Relaxed structures: YN

Films of YN with (001) faces were cut to different thicknesses. Each has the bulk's composition, and bare surfaces. The in-plane lattice was held at the bulk's, and all atoms relaxed.

The (001) surface of YN (Fm-3m), 7.3 Å film, relaxed in r2SCAN (VASP):
6
Lattice="3.4623 0 0 0 3.4623 0 0 0 17.8549" pbc="T T F"
Y 0 0 6.539
N 1.731 1.731 6.571
N 0 0 8.927
Y 1.731 1.731 8.927
Y 0 0 11.316
N 1.731 1.731 11.284

The (001) surface of YN (Fm-3m), 9.7 Å film, relaxed in r2SCAN (VASP):
8
Lattice="3.4623 0 0 0 3.4623 0 0 0 20.2824" pbc="T T F"
Y 0 0 6.527
N 1.731 1.731 6.573
N 0 0 8.888
Y 1.731 1.731 8.914
Y 0 0 11.369
N 1.731 1.731 11.394
N 0 0 13.709
Y 1.731 1.731 13.755

The (001) surface of YN (Fm-3m), 12.1 Å film, relaxed in r2SCAN (VASP):
10
Lattice="3.4623 0 0 0 3.4623 0 0 0 22.7099" pbc="T T F"
Y 0 0 6.519
N 1.731 1.731 6.562
N 0 0 8.887
Y 1.731 1.731 8.904
Y 0 0 11.355
N 1.731 1.731 11.355
N 0 0 13.823
Y 1.731 1.731 13.805
N 1.731 1.731 16.148
Y 0 0 16.191

The (001) surface of YN (Fm-3m), 14.6 Å film, relaxed in r2SCAN (VASP):
12
Lattice="3.4623 0 0 0 3.4623 0 0 0 25.1374" pbc="T T F"
Y 0 0 6.505
N 1.731 1.731 6.548
N 0 0 8.873
Y 1.731 1.731 8.893
Y 0 0 11.345
N 1.731 1.731 11.353
N 0 0 13.784
Y 1.731 1.731 13.792
Y 0 0 16.244
N 1.731 1.731 16.264
N 0 0 18.59
Y 1.731 1.731 18.632

The (001) surface of YN (Fm-3m), 14.6 Å film, relaxed in PBEsol (Quantum ESPRESSO):
12
Lattice="3.4334 0 0 0 3.4334 0 0 0 25.1374" pbc="T T F"
Y 0 0 6.559
N 1.717 1.717 6.602
N 0 0 8.903
Y 1.717 1.717 8.927
Y 0 0 11.355
N 1.717 1.717 11.364
N 0 0 13.774
Y 1.717 1.717 13.782
Y 0 0 16.211
N 1.717 1.717 16.235
N 0 0 18.535
Y 1.717 1.717 18.579
